Relaxed structures: Si2CGe

In Si2CGe, every Si atom was replaced by Sn or Pb. Each began in the structure of Si2CGe, and the atoms and the lattice relaxed within its symmetry.

Si2CGe (P-4m2), relaxed in SG4 (VASP):
{"group": "P-4m2", "cell": {"a": 3.464, "c": 9.881}, "sites": [["C", "2g", 0, 0.5, 0.905], ["Ge", "2g", 0, 0.5, 0.3488], ["Si", "1b", 0.5, 0.5, 0], ["Si", "1c", 0.5, 0.5, 0.5], ["Si", "2e", 0, 0, 0.1942]]}

Sn2CGe (P-4m2), relaxed in r2SCAN (our DFT code):
{"group": "P-4m2", "cell": {"a": 3.952, "c": 11.141}, "sites": [["C", "2g", 0, 0.5, 0.9], ["Ge", "2g", 0, 0.5, 0.3535], ["Sn", "1b", 0.5, 0.5, 0], ["Sn", "1c", 0.5, 0.5, 0.5], ["Sn", "2e", 0, 0, 0.206]]}

Sn2CGe (P-4m2), relaxed in LDA (CP2K):
{"group": "P-4m2", "cell": {"a": 3.874, "c": 10.957}, "sites": [["C", "2g", 0, 0.5, 0.8992], ["Ge", "2g", 0, 0.5, 0.3541], ["Sn", "1b", 0.5, 0.5, 0], ["Sn", "1c", 0.5, 0.5, 0.5], ["Sn", "2e", 0, 0, 0.2073]]}

Pb2CGe (P-4m2), relaxed in r2SCAN (our DFT code):
{"group": "P-4m2", "cell": {"a": 4.089, "c": 11.918}, "sites": [["C", "2g", 0, 0.5, 0.8971], ["Ge", "2g", 0, 0.5, 0.3554], ["Pb", "1b", 0.5, 0.5, 0], ["Pb", "1c", 0.5, 0.5, 0.5], ["Pb", "2e", 0, 0, 0.2065]]}

Pb2CGe (P-4m2), relaxed in PBEsol (our DFT code):
{"group": "P-4m2", "cell": {"a": 4.047, "c": 12.003}, "sites": [["C", "2g", 0, 0.5, 0.8978], ["Ge", "2g", 0, 0.5, 0.3547], ["Pb", "1b", 0.5, 0.5, 0], ["Pb", "1c", 0.5, 0.5, 0.5], ["Pb", "2e", 0, 0, 0.2044]]}

Pb2CGe (P-4m2), relaxed in SG4 (VASP):
{"group": "P-4m2", "cell": {"a": 4.034, "c": 11.984}, "sites": [["C", "2g", 0, 0.5, 0.8983], ["Ge", "2g", 0, 0.5, 0.3544], ["Pb", "1b", 0.5, 0.5, 0], ["Pb", "1c", 0.5, 0.5, 0.5], ["Pb", "2e", 0, 0, 0.2037]]}

Pb2CGe (P-4m2), relaxed in LDA (CP2K):
{"group": "P-4m2", "cell": {"a": 3.986, "c": 11.44}, "sites": [["C", "2g", 0, 0.5, 0.897], ["Ge", "2g", 0, 0.5, 0.3556], ["Pb", "1b", 0.5, 0.5, 0], ["Pb", "1c", 0.5, 0.5, 0.5], ["Pb", "2e", 0, 0, 0.2084]]}
